Orthorhombic ZrTaTi6 from first principles

This crystal was built from ZrTaNb6 (Amm2) by replacing Nb by Ti.

Method
The DFT code relaxed the cell in r2SCAN, with the DFT code's soft PAW datasets, plane waves to 500 eV, Gaussian smearing of 0.1 eV. A copy was also relaxed with the hybrid HSE06 and PBEsol.

Computing times, on virtual CPUs of a shared AMD EPYC server
Method | k-points | One run
r2SCAN | 8×7×7 | 1.7 min on 1 CPU
PBEsol | 8×7×7 | 62 s on 1 CPU
r2SCAN+SOC | 8×7×7 | 2.1 min on 2 CPUs
HSE06 | 7×6×6 | 2.5 min on 6 CPUs
HSEsol | 7×6×6 | 2.2 min on 6 CPUs
One run is the wall time to compute the 8-atom cell from scratch, at fixed geometry with those k-points, plus any analysis of its bands, orbitals and charges, which differs between methods.

HSE06 tends to make a metal's bands too wide and its moments too large, so a GGA is often nearer to measurement. The density of states is a broadened average over interpolated bands, and can be 20% or more from the value at the Fermi level itself.

Structure
data_ZrTaTi6
_symmetry_space_group_name_H-M 'Amm2'
_symmetry_Int_Tables_number 38
_cell_length_a 4.612
_cell_length_b 6.262
_cell_length_c 10.013
_cell_angle_alpha 90
_cell_angle_beta 90
_cell_angle_gamma 90
loop_
_atom_site_label
_atom_site_fract_x
_atom_site_fract_y
_atom_site_fract_z
Zr1 0 0 0.0212
Ti1 0 0 0.5495
Ti2 0.5 0 0.2164
Ti3 0 0.2342 0.2874
Ti4 0.5 0.2281 0.4699
Ta1 0.5 0 0.7364

Properties
Formation energy (eV/atom): r2SCAN gives 0.059, HSE06 gives 0.063, PBEsol gives 0.051
Volume per atom (Å³): r2SCAN gives 18.07, HSE06 gives 18.03, PBEsol gives 17.46
Bulk modulus (GPa): r2SCAN gives 121, PBEsol gives 122
Density of states at E_F (states/eV per atom): r2SCAN gives 1.00, HSE06 gives 0.61, PBEsol gives 1.09
Shear modulus (GPa): r2SCAN gives 36, PBEsol gives 33
Debye temperature from elasticity (K): r2SCAN gives 302, PBEsol gives 289

It has no band gap in r2SCAN, and the states at the Fermi level are mainly Ti d. It has none in HSE06 or HSEsol either.

Stability
At 0 K, PBEsol finds no imaginary vibration at the zone centre. In r2SCAN it is unstable against its elements.